Relaxed structures: Zr7C2N5

One point defect at a time was put into Zr7C2N5: N vacancy (site 1 of 3); Zr vacancy (next to 6 N). The perfect cell has 28 atoms. Its lattice was held, and the atoms relaxed.

A neutral N vacancy (site 1 of 3) in Zr7C2N5 (P-1), 28-atom cell, relaxed in r2SCAN:
27
Lattice="-5.4246 1.6335 -0.0003 0 6.5341 0 0.9858 3.267 -9.7599" pbc="T T T"
Zr 0.967 6.534 -9.714
N -2.976 6.528 -9.057
N -2.988 9.808 -9.051
Zr -1.514 4.898 -8.352
Zr -1.495 8.17 -8.385
N -0.006 3.266 -7.713
N -0.013 6.537 -7.703
Zr -3.95 6.539 -6.962
Zr -3.949 9.796 -6.961
C -2.484 4.898 -6.279
C -2.481 8.17 -6.304
Zr -0.996 6.541 -5.589
Zr -1.012 3.263 -5.547
N 0.489 4.899 -4.892
N -4.928 9.801 -4.898
Zr -3.422 4.901 -4.243
Zr -3.444 8.168 -4.148
C -1.966 3.27 -3.476
C -1.958 6.536 -3.475
Zr -0.523 1.596 -2.822
Zr -0.544 4.941 -2.808
N -4.428 8.167 -2.059
Zr -2.874 3.222 -1.385
Zr -2.895 6.575 -1.363
N -1.466 1.623 -0.68
N -1.452 4.907 -0.674
Zr -5.412 8.167 -0.042

A neutral N vacancy (site 1 of 3) in Zr7C2N5 (P-1), 28-atom cell, relaxed in PBEsol:
27
Lattice="-5.3807 1.6212 0.0002 -0.0001 6.4846 0.0001 0.9786 3.2422 -9.6869" pbc="T T T"
Zr 0.952 6.483 -9.628
N -2.952 6.485 -8.993
N -2.962 9.728 -8.988
Zr -1.5 4.859 -8.293
Zr -1.484 8.11 -8.323
N -0.007 3.242 -7.649
N -0.013 6.486 -7.643
Zr -3.922 6.489 -6.914
Zr -3.921 9.723 -6.913
C -2.459 8.108 -6.252
C -2.463 4.861 -6.228
Zr -0.979 6.492 -5.552
Zr -0.993 3.238 -5.51
N -4.887 9.729 -4.855
N 0.487 4.86 -4.85
Zr -3.395 4.864 -4.215
Zr -3.422 8.106 -4.12
C -1.948 3.247 -3.449
C -1.94 6.485 -3.449
Zr -0.514 1.582 -2.8
Zr -0.536 4.905 -2.785
N -4.391 8.105 -2.047
Zr -2.85 3.193 -1.369
Zr -2.871 6.53 -1.348
N -1.455 1.614 -0.683
N -1.447 4.866 -0.678
Zr -5.371 8.105 -0.037

A neutral Zr vacancy (next to 6 N) in Zr7C2N5 (P-1), 28-atom cell, relaxed in r2SCAN:
27
Lattice="-5.4246 1.6335 -0.0003 0 6.5341 0 0.9858 3.267 -9.7599" pbc="T T T"
N -2.883 6.63 -9.033
N -2.865 9.716 -9.04
Zr -1.476 4.871 -8.401
Zr -1.382 8.198 -8.381
N 0.016 6.521 -7.722
N -0.046 3.281 -7.593
Zr -3.923 6.51 -7.056
Zr -3.908 9.824 -7.025
C -2.463 4.902 -6.309
C -2.455 8.167 -6.305
Zr -1 3.272 -5.555
Zr -0.989 6.529 -5.584
N 0.493 1.634 -4.88
N 0.493 4.901 -4.88
Zr -3.45 4.906 -4.176
Zr -3.439 8.162 -4.205
C -1.984 3.268 -3.455
C -1.976 6.533 -3.451
Zr -0.531 1.611 -2.735
Zr -0.516 4.925 -2.704
N -4.393 8.154 -2.167
N -4.455 4.914 -2.038
Zr -3.056 3.237 -1.379
Zr -2.963 6.564 -1.359
N -1.574 1.719 -0.72
N -1.555 4.805 -0.727
Zr 0 3.267 0

A neutral Zr vacancy (next to 6 N) in Zr7C2N5 (P-1), 28-atom cell, relaxed in PBEsol:
27
Lattice="-5.3807 1.6212 0.0002 -0.0001 6.4846 0.0001 0.9786 3.2422 -9.6869" pbc="T T T"
N -2.866 6.569 -8.967
N -2.852 9.65 -8.973
Zr -1.466 4.838 -8.34
Zr -1.375 8.134 -8.319
N 0.012 6.473 -7.658
N -0.04 3.255 -7.544
Zr -3.899 6.463 -6.998
Zr -3.885 9.748 -6.973
C -2.443 4.865 -6.257
C -2.436 8.106 -6.257
Zr -0.989 3.247 -5.513
Zr -0.975 6.48 -5.543
N 0.489 1.621 -4.843
N 0.489 4.863 -4.843
Zr -3.414 8.101 -4.173
Zr -3.427 4.868 -4.144
C -1.966 3.242 -3.43
C -1.959 6.483 -3.43
Zr -0.518 1.6 -2.714
Zr -0.504 4.885 -2.689
N -4.362 8.093 -2.143
N -4.415 4.875 -2.029
Zr -3.028 3.214 -1.368
Zr -2.937 6.511 -1.346
N -1.55 1.698 -0.714
N -1.537 4.779 -0.719
Zr 0 3.242 0
